Orthorhombic Sc3Al2B3N8 from first principles

Sc3Al2B3N8 was derived from Ga3Al2B3N8 (Pmm2; itself made from BN by substitution) by replacing Ga by Sc.

How was it computed?
We optimised the atoms and lattice with plane-wave PBE+D3(BJ) in VASP, keeping the symmetry.

Computing times, on virtual CPUs of a shared server
Method | k-points | One run
PBE+D3(BJ) (VASP) | 12×5×3 | 3 min on 2 CPUs
One run is the wall time to compute the 16-atom cell from scratch, at fixed geometry with those k-points, plus any analysis of its bands, orbitals and charges, which differs between methods.

A machine-learned potential finds that this structure, once disturbed, distorts and gains at least 590 meV per atom. The density of states is a broadened average over interpolated bands, and can be 20% or more from the value at the Fermi level itself.

Where are the atoms?
The crystal is orthorhombic (Pmm2). Its primitive cell in POSCAR format:
Sc3Al2B3N8
1.0
2.8568 0 0
0 6.0804 0
0 0 11.1432
B N Al Sc
3 8 2 3
Direct
0 0 0.5775
0.5 0.5 0.6872
0.5 0 0.7711
0 0 0.2083
0.5 0.5 0.0504
0.5 0 0.5151
0 0.5 0.3088
0 0 0.7082
0.5 0.5 0.5597
0.5 0 0.9023
0 0.5 0.7479
0.5 0.5 0.2105
0 0.5 0.4707
0 0.5 0.9267
0 0 0.0287
0.5 0 0.327

What does the calculation predict?
Property | PBE+D3(BJ)
Formation energy (eV/atom) | −0.739
Volume per atom (Å³) | 12.10
Density of states within 0.4 eV of E_F (states/eV per atom) | 0.07

It has no band gap in PBE+D3(BJ), and the states at the Fermi level are mainly N p and Sc d.